Relaxed structures: TaWMo2C4

Films of TaWMo2C4 with (11-20) faces were cut to different thicknesses. Each has the bulk's composition, and bare surfaces. The in-plane lattice was held at the bulk's, and all atoms relaxed.

The (11-20) surface of TaWMo2C4 (P3m1), 4.4 Å film, relaxed in r2SCAN:
24
Lattice="11.3533 0 0 0 5.0931 0 0 0 15.9218" pbc="T T F"
Ta 5.678 2.386 6.541
C 4.188 0.942 6.639
Mo 0.001 2.435 6.617
W 2.804 2.436 6.61
Mo 8.543 2.454 6.6
C 1.399 0.966 6.663
C 7.173 0.954 6.651
C 9.949 0.982 6.669
Ta 5.682 0.032 7.961
C 1.423 3.438 7.961
C 4.213 3.389 7.961
C 7.126 3.392 7.961
C 9.941 3.44 7.961
W 2.823 5.072 7.961
Mo 8.535 5.071 7.961
Mo 11.349 5.083 7.961
C 4.188 0.942 9.283
C 1.399 0.966 9.259
C 7.173 0.954 9.271
C 9.949 0.982 9.253
Mo 0.001 2.435 9.305
W 2.804 2.436 9.312
Mo 8.543 2.454 9.322
Ta 5.678 2.386 9.381

The (11-20) surface of TaWMo2C4 (P3m1), 4.4 Å film, relaxed in PBEsol:
24
Lattice="11.3144 0 0 0 5.0607 0 0 0 15.9218" pbc="T T F"
Ta 5.659 2.388 6.545
C 4.177 0.937 6.647
Mo 0.001 2.424 6.626
W 2.793 2.425 6.613
Mo 8.515 2.444 6.606
C 1.391 0.954 6.673
C 7.149 0.951 6.665
C 9.914 0.973 6.684
Ta 5.664 0.027 7.961
C 1.413 3.405 7.961
C 4.198 3.356 7.961
C 7.111 3.361 7.961
C 9.905 3.407 7.961
W 2.812 5.038 7.961
Mo 8.506 5.038 7.961
Mo 11.308 5.043 7.961
C 1.391 0.954 9.249
C 9.914 0.973 9.237
C 4.177 0.937 9.274
C 7.149 0.951 9.256
Mo 0.001 2.424 9.296
W 2.793 2.425 9.309
Mo 8.515 2.444 9.316
Ta 5.659 2.388 9.377

The (11-20) surface of TaWMo2C4 (P3m1), 5.8 Å film, relaxed in r2SCAN:
32
Lattice="11.3533 0 0 0 5.0931 0 0 0 17.3827" pbc="T T F"
Ta 5.671 2.401 6.496
Mo 0.003 2.437 6.632
W 2.806 2.405 6.622
Mo 8.545 2.422 6.612
C 1.389 0.975 6.69
C 4.207 0.956 6.667
C 7.154 0.973 6.677
C 9.957 0.992 6.692
C 1.423 3.431 7.934
C 4.212 3.373 7.907
C 7.138 3.381 7.91
C 9.938 3.437 7.939
Ta 5.685 5.086 7.93
W 2.825 5.089 7.965
Mo 8.528 5.092 7.976
Mo 11.347 5.085 7.972
C 1.423 0.884 9.448
C 9.938 0.89 9.444
W 2.825 2.543 9.418
Mo 8.528 2.546 9.407
Mo 11.347 2.539 9.411
C 4.212 0.827 9.475
C 7.138 0.835 9.472
Ta 5.685 2.539 9.453
C 1.389 3.522 10.692
C 4.207 3.503 10.716
C 7.154 3.52 10.706
C 9.957 3.538 10.691
Mo 0.003 4.984 10.751
W 2.806 4.952 10.761
Mo 8.545 4.968 10.771
Ta 5.671 4.947 10.887

The (11-20) surface of TaWMo2C4 (P3m1), 5.8 Å film, relaxed in PBEsol:
32
Lattice="11.3144 0 0 0 5.0607 0 0 0 17.3827" pbc="T T F"
Ta 5.654 2.406 6.508
Mo 0.001 2.428 6.643
W 2.794 2.401 6.63
Mo 8.518 2.417 6.623
C 1.381 0.965 6.697
C 4.194 0.954 6.67
C 7.131 0.972 6.687
C 9.922 0.983 6.708
C 4.199 3.344 7.925
C 7.117 3.353 7.927
Ta 5.665 5.05 7.929
C 1.412 3.396 7.952
C 9.904 3.403 7.955
Mo 11.308 5.049 7.974
W 2.815 5.052 7.963
Mo 8.499 5.058 7.977
C 1.412 0.866 9.431
C 9.904 0.873 9.428
W 2.815 2.522 9.419
Mo 8.499 2.527 9.405
Mo 11.308 2.519 9.408
C 4.199 0.814 9.458
C 7.117 0.823 9.456
Ta 5.665 2.52 9.454
C 1.381 3.496 10.686
C 4.194 3.484 10.713
C 7.131 3.503 10.695
C 9.922 3.514 10.675
Mo 0.001 4.958 10.74
W 2.794 4.931 10.753
Mo 8.518 4.947 10.759
Ta 5.654 4.936 10.875

The (11-20) surface of TaWMo2C4 (P3m1), 7.3 Å film, relaxed in r2SCAN:
40
Lattice="11.3533 0 0 0 5.0931 0 0 0 18.8436" pbc="T T F"
Ta 5.671 2.393 6.498
C 4.184 0.967 6.649
Mo 0.002 2.447 6.623
W 2.793 2.427 6.61
Mo 8.56 2.443 6.591
C 1.386 0.979 6.696
C 7.176 0.984 6.662
C 9.958 0.993 6.702
Ta 5.683 0.013 7.915
C 4.211 3.382 7.907
C 7.143 3.386 7.904
C 1.416 3.415 7.952
C 9.94 3.415 7.953
W 2.821 5.078 7.965
Mo 8.531 5.079 7.973
Mo 11.348 5.078 7.981
C 1.416 0.844 9.422
C 4.206 0.82 9.422
C 7.149 0.828 9.422
C 9.943 0.849 9.422
W 2.824 2.543 9.422
Ta 5.684 2.539 9.422
Mo 8.53 2.546 9.422
Mo 11.349 2.538 9.422
Ta 5.683 0.013 10.928
C 1.416 3.415 10.891
C 4.211 3.382 10.936
C 7.143 3.386 10.94
C 9.94 3.415 10.891
W 2.821 5.078 10.878
Mo 8.531 5.079 10.871
Mo 11.348 5.078 10.862
C 1.386 0.979 12.148
C 9.958 0.993 12.142
C 4.184 0.967 12.195
C 7.176 0.984 12.182
Mo 0.002 2.447 12.221
W 2.793 2.427 12.234
Ta 5.671 2.393 12.346
Mo 8.56 2.443 12.253

The (11-20) surface of TaWMo2C4 (P3m1), 7.3 Å film, relaxed in PBEsol:
40
Lattice="11.3144 0 0 0 5.0607 0 0 0 18.8436" pbc="T T F"
Ta 5.655 2.398 6.505
Mo -0.001 2.438 6.64
W 2.781 2.423 6.618
Mo 8.532 2.437 6.604
C 1.379 0.974 6.71
C 4.173 0.966 6.661
C 7.153 0.983 6.682
C 9.921 0.985 6.72
Ta 5.665 0.009 7.915
C 4.197 3.351 7.922
C 7.124 3.355 7.92
C 1.406 3.386 7.968
C 9.905 3.387 7.969
W 2.81 5.045 7.969
Mo 8.503 5.046 7.981
Mo 11.308 5.044 7.987
C 1.407 0.833 9.422
C 4.194 0.812 9.422
C 7.125 0.82 9.422
C 9.908 0.839 9.422
W 2.814 2.52 9.422
Ta 5.665 2.518 9.422
Mo 8.501 2.525 9.422
Mo 11.309 2.517 9.422
Ta 5.665 0.009 10.928
C 1.406 3.386 10.876
C 4.197 3.351 10.922
C 7.124 3.355 10.924
C 9.905 3.387 10.874
W 2.81 5.045 10.874
Mo 8.503 5.046 10.862
Mo 11.308 5.044 10.857
C 1.379 0.974 12.133
C 9.921 0.985 12.124
C 4.173 0.966 12.183
C 7.153 0.983 12.162
Mo -0.001 2.438 12.203
W 2.781 2.423 12.226
Mo 8.532 2.437 12.239
Ta 5.655 2.398 12.338
